Relaxed structures: Mg3Pd4Hg2

In Mg3Pd4Hg2, every Hg atom was replaced by Al, Ga or Sn. Each began in the structure of Mg3Pd4Hg2, and the atoms and the lattice relaxed within its symmetry.

Mg3Pd4Hg2 (P-3m1), relaxed in r2SCAN-L (VASP):
{"group": "P-3m1", "cell": {"a": 4.584, "c": 8.542}, "sites": [["Hg", "2d", "1/3", "2/3", 0.7728], ["Mg", "1a", 0, 0, 0], ["Mg", "2d", "1/3", "2/3", 0.4192], ["Pd", "2c", 0, 0, 0.3367], ["Pd", "2d", "1/3", "2/3", 0.1012]]}

Mg3Pd4Al2 (P-3m1), relaxed in PBEsol (GPAW):
{"group": "P-3m1", "cell": {"a": 4.353, "c": 8.381}, "sites": [["Al", "2d", "1/3", "2/3", 0.7921], ["Mg", "1a", 0, 0, 0], ["Mg", "2d", "1/3", "2/3", 0.4268], ["Pd", "2c", 0, 0, 0.3217], ["Pd", "2d", "1/3", "2/3", 0.1092]]}

Mg3Pd4Al2 (P-3m1), relaxed in r2SCAN-L (VASP):
{"group": "P-3m1", "cell": {"a": 4.377, "c": 8.402}, "sites": [["Al", "2d", "1/3", "2/3", 0.7898], ["Mg", "1a", 0, 0, 0], ["Mg", "2d", "1/3", "2/3", 0.4272], ["Pd", "2c", 0, 0, 0.3218], ["Pd", "2d", "1/3", "2/3", 0.1085]]}

Mg3Pd4Ga2 (P-3m1), relaxed in PBEsol (GPAW):
{"group": "P-3m1", "cell": {"a": 4.359, "c": 8.348}, "sites": [["Ga", "2d", "1/3", "2/3", 0.7894], ["Mg", "1a", 0, 0, 0], ["Mg", "2d", "1/3", "2/3", 0.4271], ["Pd", "2c", 0, 0, 0.3242], ["Pd", "2d", "1/3", "2/3", 0.1087]]}

Mg3Pd4Ga2 (P-3m1), relaxed in r2SCAN-L (VASP):
{"group": "P-3m1", "cell": {"a": 4.394, "c": 8.379}, "sites": [["Ga", "2d", "1/3", "2/3", 0.7868], ["Mg", "1a", 0, 0, 0], ["Mg", "2d", "1/3", "2/3", 0.4269], ["Pd", "2c", 0, 0, 0.325], ["Pd", "2d", "1/3", "2/3", 0.1076]]}

Mg3Pd4Sn2 (P-3m1), relaxed in PBEsol (GPAW):
{"group": "P-3m1", "cell": {"a": 4.511, "c": 8.598}, "sites": [["Mg", "1a", 0, 0, 0], ["Mg", "2d", "1/3", "2/3", 0.425], ["Pd", "2c", 0, 0, 0.3348], ["Pd", "2d", "1/3", "2/3", 0.1064], ["Sn", "2d", "1/3", "2/3", 0.7856]]}

Mg3Pd4Sn2 (P-3m1), relaxed in r2SCAN-L (VASP):
{"group": "P-3m1", "cell": {"a": 4.557, "c": 8.661}, "sites": [["Mg", "1a", 0, 0, 0], ["Mg", "2d", "1/3", "2/3", 0.4249], ["Pd", "2c", 0, 0, 0.3353], ["Pd", "2d", "1/3", "2/3", 0.1043], ["Sn", "2d", "1/3", "2/3", 0.7826]]}

Mg3Pd4Al2 (P-3m1), held on the lattice of Mg3Pd4Hg2, relaxed in r2SCAN (our DFT code):
{"group": "P-3m1", "cell": {"a": 4.553, "c": 8.468}, "sites": [["Al", "2d", "1/3", "2/3", 0.794], ["Mg", "1a", 0, 0, 0], ["Mg", "2d", "1/3", "2/3", 0.4208], ["Pd", "2c", 0, 0, 0.3191], ["Pd", "2d", "1/3", "2/3", 0.1048]]}

Mg3Pd4Al2 (P-3m1), held on the lattice of Mg3Pd4Hg2, relaxed in PBEsol (GPAW):
{"group": "P-3m1", "cell": {"a": 4.532, "c": 8.427}, "sites": [["Al", "2d", "1/3", "2/3", 0.7944], ["Mg", "1a", 0, 0, 0], ["Mg", "2d", "1/3", "2/3", 0.4223], ["Pd", "2c", 0, 0, 0.3204], ["Pd", "2d", "1/3", "2/3", 0.1059]]}

Mg3Pd4Al2 (P-3m1), held on the lattice of Mg3Pd4Hg2, relaxed in r2SCAN-L (VASP):
{"group": "P-3m1", "cell": {"a": 4.585, "c": 8.543}, "sites": [["Al", "2d", "1/3", "2/3", 0.7928], ["Mg", "1a", 0, 0, 0], ["Mg", "2d", "1/3", "2/3", 0.4191], ["Pd", "2c", 0, 0, 0.3183], ["Pd", "2d", "1/3", "2/3", 0.1038]]}
